Relaxed structures: SnSiO4

A uniaxial stress strained SnSiO4 along [001]. Positive strain is tensile. Indices refer to the conventional cell of the ordered crystal (Cmmm). On the tetragonal axes of the simpler crystal in which Si and Sn aren't told apart, [001] is of the type <001>. The atoms and the rest of the lattice relaxed, so that the only stress is the imposed one.

SnSiO4 (Cmmm), -1% uniaxial strain along [001], relaxed in PBE (VASP):
{"group": "Cmmm", "cell": {"a": 6.357, "b": 6.517, "c": 2.949}, "sites": [["O", "4h", 0.2196, 0, 0.5], ["O", "4i", 0, 0.3237, 0], ["Si", "2c", 0, 0.5, 0.5], ["Sn", "2a", 0, 0, 0]]}

SnSiO4 (Cmmm), -0.5% uniaxial strain along [001], relaxed in PBE (VASP):
{"group": "Cmmm", "cell": {"a": 6.342, "b": 6.511, "c": 2.964}, "sites": [["O", "4h", 0.2196, 0, 0.5], ["O", "4i", 0, 0.3236, 0], ["Si", "2c", 0, 0.5, 0.5], ["Sn", "2a", 0, 0, 0]]}

SnSiO4 (Cmmm), +0.5% uniaxial strain along [001], relaxed in PBE (VASP):
{"group": "Cmmm", "cell": {"a": 6.314, "b": 6.5, "c": 2.994}, "sites": [["O", "4h", 0.2194, 0, 0.5], ["O", "4i", 0, 0.3234, 0], ["Si", "2c", 0, 0.5, 0.5], ["Sn", "2a", 0, 0, 0]]}

SnSiO4 (Cmmm), +1% uniaxial strain along [001], relaxed in PBE (VASP):
{"group": "Cmmm", "cell": {"a": 6.3, "b": 6.494, "c": 3.009}, "sites": [["O", "4h", 0.2193, 0, 0.5], ["O", "4i", 0, 0.3233, 0], ["Si", "2c", 0, 0.5, 0.5], ["Sn", "2a", 0, 0, 0]]}

SnSiO4 (Cmmm), +1% uniaxial strain along [001], other dimensions held, relaxed in PBE (VASP):
{"group": "Cmmm", "cell": {"a": 6.328, "b": 6.506, "c": 3.009}, "sites": [["O", "4h", 0.2193, 0, 0.5], ["O", "4i", 0, 0.3234, 0], ["Si", "2c", 0, 0.5, 0.5], ["Sn", "2a", 0, 0, 0]]}
